Relaxed structures: RuCoNiSi6

In RuCoNiSi6 at 4.5 GPa, every Ru atom was replaced by Mo, Ir or Pt. Each began in the structure of RuCoNiSi6, and the atoms and the lattice relaxed at 4.5 GPa within its symmetry.

RuCoNiSi6 (P3m1), at 4.5 GPa, relaxed in PBEsol (our DFT code):
{"group": "P3m1", "cell": {"a": 3.789, "c": 9.454}, "sites": [["Co", "1b", "1/3", "2/3", 0.6575], ["Ni", "1c", "2/3", "1/3", 0.3415], ["Ru", "1a", 0, 0, 0.0021], ["Si", "1a", 0, 0, 0.2583], ["Si", "1a", 0, 0, 0.7401], ["Si", "1b", "1/3", "2/3", 0.4205], ["Si", "1b", "1/3", "2/3", 0.896], ["Si", "1c", "2/3", "1/3", 0.0958], ["Si", "1c", "2/3", "1/3", 0.5882]]}

RuCoNiSi6 (P3m1), at 4.5 GPa, relaxed in optB86b-vdW (VASP):
{"group": "P3m1", "cell": {"a": 3.813, "c": 9.518}, "sites": [["Co", "1b", "1/3", "2/3", 0.6571], ["Ni", "1c", "2/3", "1/3", 0.3419], ["Ru", "1a", 0, 0, 0.0024], ["Si", "1a", 0, 0, 0.2585], ["Si", "1a", 0, 0, 0.7401], ["Si", "1b", "1/3", "2/3", 0.4203], ["Si", "1b", "1/3", "2/3", 0.8954], ["Si", "1c", "2/3", "1/3", 0.0961], ["Si", "1c", "2/3", "1/3", 0.5884]]}

MoCoNiSi6 (P3m1), at 4.5 GPa, relaxed in PBEsol (our DFT code):
{"group": "P3m1", "cell": {"a": 3.65, "c": 10.381}, "sites": [["Co", "1b", "1/3", "2/3", 0.6521], ["Mo", "1a", 0, 0, 0.001], ["Ni", "1c", "2/3", "1/3", 0.347], ["Si", "1a", 0, 0, 0.2584], ["Si", "1a", 0, 0, 0.7376], ["Si", "1b", "1/3", "2/3", 0.4345], ["Si", "1b", "1/3", "2/3", 0.8668], ["Si", "1c", "2/3", "1/3", 0.1289], ["Si", "1c", "2/3", "1/3", 0.5736]]}

IrCoNiSi6 (P3m1), at 4.5 GPa, relaxed in PBEsol (our DFT code):
{"group": "P3m1", "cell": {"a": 3.819, "c": 9.425}, "sites": [["Co", "1b", "1/3", "2/3", 0.6587], ["Ir", "1a", 0, 0, 0.0015], ["Ni", "1c", "2/3", "1/3", 0.3404], ["Si", "1a", 0, 0, 0.2604], ["Si", "1a", 0, 0, 0.7371], ["Si", "1b", "1/3", "2/3", 0.4211], ["Si", "1b", "1/3", "2/3", 0.8965], ["Si", "1c", "2/3", "1/3", 0.0962], ["Si", "1c", "2/3", "1/3", 0.5881]]}

PtCoNiSi6 (P3m1), at 4.5 GPa, relaxed in PBEsol (our DFT code):
{"group": "P3m1", "cell": {"a": 3.806, "c": 9.607}, "sites": [["Co", "1b", "1/3", "2/3", 0.6598], ["Ni", "1c", "2/3", "1/3", 0.3395], ["Pt", "1a", 0, 0, 0.0007], ["Si", "1a", 0, 0, 0.2623], ["Si", "1a", 0, 0, 0.7334], ["Si", "1b", "1/3", "2/3", 0.4259], ["Si", "1b", "1/3", "2/3", 0.8921], ["Si", "1c", "2/3", "1/3", 0.1021], ["Si", "1c", "2/3", "1/3", 0.5841]]}

PtCoNiSi6 (P3m1), at 4.5 GPa, relaxed in optB86b-vdW (VASP):
{"group": "P3m1", "cell": {"a": 3.828, "c": 9.684}, "sites": [["Co", "1b", "1/3", "2/3", 0.6598], ["Ni", "1c", "2/3", "1/3", 0.3396], ["Pt", "1a", 0, 0, 0.0006], ["Si", "1a", 0, 0, 0.2622], ["Si", "1a", 0, 0, 0.7335], ["Si", "1b", "1/3", "2/3", 0.4262], ["Si", "1b", "1/3", "2/3", 0.8917], ["Si", "1c", "2/3", "1/3", 0.1026], ["Si", "1c", "2/3", "1/3", 0.5838]]}

PtCoNiSi6 (P3m1), at 4.5 GPa, relaxed in r2SCAN (VASP):
{"group": "P3m1", "cell": {"a": 3.807, "c": 9.611}, "sites": [["Co", "1b", "1/3", "2/3", 0.6597], ["Ni", "1c", "2/3", "1/3", 0.3396], ["Pt", "1a", 0, 0, 0.0009], ["Si", "1a", 0, 0, 0.2623], ["Si", "1a", 0, 0, 0.7336], ["Si", "1b", "1/3", "2/3", 0.4259], ["Si", "1b", "1/3", "2/3", 0.8915], ["Si", "1c", "2/3", "1/3", 0.1027], ["Si", "1c", "2/3", "1/3", 0.5839]]}

PtCoNiSi6 (P3m1), at 4.5 GPa, relaxed in PBE (CP2K):
{"group": "P3m1", "cell": {"a": 3.84, "c": 9.697}, "sites": [["Co", "1b", "1/3", "2/3", 0.6599], ["Ni", "1c", "2/3", "1/3", 0.3395], ["Pt", "1a", 0, 0, 0.0007], ["Si", "1a", 0, 0, 0.2622], ["Si", "1a", 0, 0, 0.7335], ["Si", "1b", "1/3", "2/3", 0.4261], ["Si", "1b", "1/3", "2/3", 0.8922], ["Si", "1c", "2/3", "1/3", 0.1019], ["Si", "1c", "2/3", "1/3", 0.5841]]}
